Crystal record: Sr2Fe3O5 (Immm)

This crystal was modelled from Sr2Cu3O5 (Immm) by replacing Cu by Fe.

PBEsol: plane-wave DFT (VASP), gave the structure
MACE-MPA-0: machine-learned potential, relaxed for itself

Computing times, on virtual CPUs of a shared Intel Xeon server
Method | k-points | One run
PBEsol (VASP) | 9×9×9 | 3.5 min on 8 CPUs
MACE-MPA-0 | n/a | under 1 s on 1 CPU
One run is the wall time to compute the 10-atom cell from scratch, at fixed geometry with those k-points, plus any analysis of its bands, orbitals and charges, which differs between methods.

PBEsol often misses the gap of magnetic compounds like this one. The density of states is a broadened average over interpolated bands, and can be 20% or more from the value at the Fermi level itself. The spins were started parallel, and another order may lie lower.

The crystal is orthorhombic (Immm). Its primitive cell in JSON:
{"lattice_angstrom": [[-3.3498, 0.0, 0.0], [0.0, 3.9643, 0.0], [1.6749, -1.9821, -9.1812]], "species": ["O", "O", "O", "O", "O", "Fe", "Fe", "Fe", "Sr", "Sr"], "fractional": [[0.0, 0.5, 0.0], [0.897, 0.897, 0.794], [0.103, 0.103, 0.206], [0.2138, 0.7138, 0.4277], [0.7862, 0.2862, 0.5723], [0.0, 0.0, 0.0], [0.7855, 0.7855, 0.5709], [0.2145, 0.2145, 0.4291], [0.6032, 0.6032, 0.2064], [0.3968, 0.3968, 0.7936]]}

Property | PBEsol | MACE-MPA-0
Formation energy (eV/atom) | −1.774 | n/a
Spin moment per atom (μB) | 1.06 | n/a
Volume per atom (Å³) | 12.19 | 13.61
Bulk modulus (GPa) | n/a | 94
Density of states at E_F (states/eV per atom) | 0.40 | n/a

It has no band gap in PBEsol, and the states at the Fermi level are mainly Fe d. PBEsol+DMFT in the program w2dynamics has no result, as its Monte Carlo chains stayed in different states.

At 0 K, MACE-MPA-0 finds no imaginary vibration in a supercell of 80 atoms.